Relaxed structures: La4Zr3O12

Biaxial strain was applied to La4Zr3O12 in the (10-10) plane. Positive strain is tensile. The atoms and the rest of the lattice relaxed, so that the only stress is the imposed one.

La4Zr3O12 (R-3), -1.6% biaxial strain in the (10-10) plane, relaxed in PBE (VASP):
{"group": "P-1", "cell": {"a": 5.764, "b": 5.887, "c": 9.461, "alpha": 71.92, "beta": 72.27, "gamma": 60.72}, "sites": [["La", "2i", 0.1405, 0.14, 0.5828], ["La", "2i", 0.2867, 0.2795, 0.1526], ["O", "2i", 0.1004, 0.5393, 0.6297], ["O", "2i", 0.1224, 0.7126, 0.8702], ["O", "2i", 0.2763, 0.8922, 0.3701], ["O", "2i", 0.2963, 0.128, 0.874], ["O", "2i", 0.3, 0.6999, 0.1234], ["O", "2i", 0.4605, 0.2709, 0.37], ["Zr", "1a", 0, 0, 0], ["Zr", "2i", 0.4242, 0.4261, 0.7259]]}

La4Zr3O12 (R-3), -0.8% biaxial strain in the (10-10) plane, relaxed in PBE (VASP):
{"group": "P-1", "cell": {"a": 5.811, "b": 5.872, "c": 9.53, "alpha": 72.08, "beta": 72.25, "gamma": 60.36}, "sites": [["La", "2i", 0.1401, 0.14, 0.5816], ["La", "2i", 0.2844, 0.2806, 0.1536], ["O", "2i", 0.1023, 0.5383, 0.6302], ["O", "2i", 0.1226, 0.709, 0.8721], ["O", "2i", 0.2743, 0.8937, 0.3696], ["O", "2i", 0.2967, 0.1256, 0.8737], ["O", "2i", 0.2978, 0.7012, 0.1245], ["O", "2i", 0.4617, 0.2718, 0.3695], ["Zr", "1a", 0, 0, 0], ["Zr", "2i", 0.4239, 0.425, 0.7273]]}

La4Zr3O12 (R-3), +0.8% biaxial strain in the (10-10) plane, relaxed in PBE (VASP):
{"group": "P-1", "cell": {"a": 5.843, "b": 5.844, "c": 9.667, "alpha": 72.42, "beta": 72.42, "gamma": 60.69}, "sites": [["La", "2i", 0.1397, 0.1415, 0.5792], ["La", "2i", 0.2789, 0.2825, 0.1556], ["O", "2i", 0.1072, 0.7261, 0.6316], ["O", "2i", 0.1242, 0.2985, 0.8758], ["O", "2i", 0.2705, 0.4637, 0.3686], ["O", "2i", 0.2909, 0.8774, 0.1279], ["O", "2i", 0.2987, 0.7061, 0.8745], ["O", "2i", 0.4647, 0.8937, 0.3687], ["Zr", "1a", 0, 0, 0], ["Zr", "2i", 0.4239, 0.4236, 0.73]]}

La4Zr3O12 (R-3), +1.6% biaxial strain in the (10-10) plane, relaxed in PBE (VASP):
{"group": "P-1", "cell": {"a": 5.83, "b": 5.831, "c": 9.735, "alpha": 72.6, "beta": 72.6, "gamma": 61.38}, "sites": [["La", "2i", 0.1397, 0.143, 0.578], ["La", "2i", 0.2759, 0.2835, 0.1562], ["O", "2i", 0.11, 0.7246, 0.6325], ["O", "2i", 0.1253, 0.2993, 0.8778], ["O", "2i", 0.2685, 0.4644, 0.368], ["O", "2i", 0.287, 0.8783, 0.1297], ["O", "2i", 0.3002, 0.7065, 0.8753], ["O", "2i", 0.4667, 0.8919, 0.3682], ["Zr", "1a", 0, 0, 0], ["Zr", "2i", 0.4243, 0.4233, 0.7312]]}

La4Zr3O12 (R-3), +1.6% biaxial strain in the (10-10) plane, other dimensions held, relaxed in PBE (VASP):
{"group": "P-1", "cell": {"a": 5.881, "b": 5.881, "c": 9.734, "alpha": 72.56, "beta": 72.56, "gamma": 60.79}, "sites": [["La", "2i", 0.1402, 0.1422, 0.5777], ["La", "2i", 0.2778, 0.2825, 0.1572], ["O", "2i", 0.109, 0.7261, 0.6326], ["O", "2i", 0.1229, 0.2988, 0.8758], ["O", "2i", 0.2703, 0.4666, 0.3674], ["O", "2i", 0.2895, 0.8798, 0.1281], ["O", "2i", 0.2998, 0.7059, 0.8752], ["O", "2i", 0.4679, 0.8921, 0.368], ["Zr", "1a", 0, 0, 0], ["Zr", "2i", 0.4234, 0.4228, 0.7319]]}
